Relaxed structures: AgAl

Biaxial strain was applied to AgAl in the (0001) plane. Positive strain is tensile. The atoms and the rest of the lattice relaxed, so that the only stress is the imposed one.

AgAl (P-6m2), -2% biaxial strain in the (0001) plane, relaxed in PBEsol (VASP):
{"group": "P-6m2", "cell": {"a": 2.86, "c": 4.478}, "sites": [["Ag", "1e", "2/3", "1/3", 0], ["Al", "1b", 0, 0, 0.5]]}

AgAl (P-6m2), -1% biaxial strain in the (0001) plane, relaxed in PBEsol (VASP):
{"group": "P-6m2", "cell": {"a": 2.889, "c": 4.424}, "sites": [["Ag", "1e", "2/3", "1/3", 0], ["Al", "1b", 0, 0, 0.5]]}

AgAl (P-6m2), +1% biaxial strain in the (0001) plane, relaxed in PBEsol (VASP):
{"group": "P-6m2", "cell": {"a": 2.947, "c": 4.346}, "sites": [["Ag", "1e", "2/3", "1/3", 0], ["Al", "1b", 0, 0, 0.5]]}

AgAl (P-6m2), +2% biaxial strain in the (0001) plane, relaxed in PBEsol (VASP):
{"group": "P-6m2", "cell": {"a": 2.976, "c": 4.308}, "sites": [["Ag", "1e", "2/3", "1/3", 0], ["Al", "1b", 0, 0, 0.5]]}

AgAl (P-6m2), +2% biaxial strain in the (0001) plane, other dimensions held, relaxed in PBEsol (VASP):
{"group": "P-6m2", "cell": {"a": 2.976, "c": 4.387}, "sites": [["Ag", "1e", "2/3", "1/3", 0], ["Al", "1b", 0, 0, 0.5]]}
